Monoclinic Pd2AuAg from first principles

The starting structure is that of PdAu (R-3m), with half of the Au replaced by Ag in one ordered arrangement.

Structure relaxed by PBE in a DFT program. Relaxed separately: the machine-learned potential PET-OMat-S.

Computing times, on virtual CPUs of a shared Intel Xeon (Granite Rapids) server
Method | k-points | One run
PBE | 14×14×8 | 3.1 min on 1 CPU
r2SCAN+SOC | 14×14×8 | 6.4 min on 4 CPUs
PET-OMat-S | n/a | under 1 s on 1 CPU
One run is the wall time to compute the 4-atom cell from scratch, at fixed geometry with those k-points, plus any analysis of its bands, orbitals and charges, which differs between methods.

The density of states is a broadened average over interpolated bands, and can be 20% or more from the value at the Fermi level itself. The Fermi velocity is from interpolated bands, which at times puts it 10 to 20% too low.

The crystal is monoclinic (C2/m). Its primitive cell in POSCAR format:
Pd2AuAg
1.0
4.7314 -1.4263 0.0119
4.7314 1.4263 0.0119
-0.8647 0 4.8874
Pd Ag Au
2 1 1
Direct
0.251 0.251 0.7507
0.749 0.749 0.2493
0.5 0.5 0.5
0 0 0

Formation energy (eV/atom): PBE gives −0.074, PET-OMat-S gives −0.088
Volume per atom (Å³): PBE gives 16.50, PET-OMat-S gives 16.49
Bulk modulus (GPa): PBE gives 141, PET-OMat-S gives 136
Density of states at E_F (states/eV per atom): PBE gives 0.57
Shear modulus (GPa): PBE gives 46, PET-OMat-S gives 41
Debye temperature from elasticity (K): PBE gives 247, PET-OMat-S gives 235
Highest phonon at Γ (cm⁻¹): PBE gives 188, PET-OMat-S gives 188
Mean Fermi velocity (10⁵ m/s): PBE gives 5.3

It has no band gap in PBE, and the states at the Fermi level are mainly Pd d.

A sample of this composition has been made, with a cell that fits Fm-3m (Iyengar et al., 1978).

At 0 K, PBE finds no imaginary vibration at the zone centre.